Crystal record: Na2TaBiO6 (R3)

The starting structure is a calculated one from the Alexandria database (agm004951538).

Method
Our DFT code relaxed the cell in r2SCAN, with our DFT code's soft PAW datasets, plane waves to 500 eV, Gaussian smearing of 0.02 eV. That geometry also served for the hybrid HSE06 (our DFT code). A copy was also relaxed with PBEsol (our DFT code).

Computing times, on virtual CPUs of a shared AMD EPYC server
Method | k-points | One run
r2SCAN (our DFT code) | 5×5×5 | 48 s on 1 CPU
PBEsol (our DFT code) | 5×5×5 | 29 s on 1 CPU
mBJ (VASP) | 5×5×5 | not given
v2-sregTM (VASP) | 5×5×5 | not given
HSE06 (our DFT code) | 3×3×3 | 70 s on 1 CPU
DD-r2SCANH (our DFT code) | 3×3×3 | 84 s on 1 CPU
HSE06+BSE (VASP) | 6×6×6 | not given
One run is the wall time to compute the 10-atom cell from scratch, at fixed geometry with those k-points, plus any analysis of its bands, orbitals and charges, which differs between methods. One run of DD-r2SCANH (our DFT code) leaves out the run for its permittivity. The time of a method with +BSE in its name includes its semilocal bands and screening, but not the run whose gap it borrows.

Spin-orbit coupling is left out of the properties listed below, though the crystal holds Bi. A static permittivity above about 25 can be sensitive to the pseudopotential for Ta. Programs then differ by 10 to 40%, and two that agree can share an error.

Structure
data_Na2TaBiO6
_symmetry_space_group_name_H-M 'R3'
_symmetry_Int_Tables_number 146
_cell_length_a 5.572
_cell_length_b 5.572
_cell_length_c 13.816
_cell_angle_alpha 90
_cell_angle_beta 90
_cell_angle_gamma 120
loop_
_atom_site_label
_atom_site_fract_x
_atom_site_fract_y
_atom_site_fract_z
O1 0.0804 0.3272 0.3152
O2 0.3194 0.2447 0.1525
Na1 0 0 0.9987
Na2 0 0 0.4962
Ta1 0 0 0.2376
Bi1 0 0 0.7376

Properties
Property | r2SCAN | HSE06 | PBEsol
Band gap (eV) | 1.79 | 2.75 | 1.30
Formation energy (eV/atom) | −2.044 | n/a | −1.907
Volume per atom (Å³) | 12.38 | n/a | 12.45
Mean static permittivity | 50.6 | n/a | n/a
Bulk modulus (GPa) | n/a | n/a | 129
Harmonic-mean electron mass (m_e) | 0.446 | n/a | 0.495

In r2SCAN the gap is indirect; the valence edge is mainly O p; the conduction edge is mainly O p and Bi s. Excitons were added by the Bethe-Salpeter equation (HSE06+BSE, in VASP), on r2SCAN bands moved rigidly to the gap of HSE06. The equation's k-mesh and limited bands can put its refractive index 5% off, or 10% near the absorption edge. HSE06's gap is often 1 to 3 eV too narrow in a wide-gap crystal, and about 1 eV in a thin film, which puts the excitons too low by as much, and an index up to 15% too high. In HSE06+BSE, the mean refractive index at 589 nm is 2.47.

Stability
At 0 K, r2SCAN finds no imaginary vibration at the zone centre.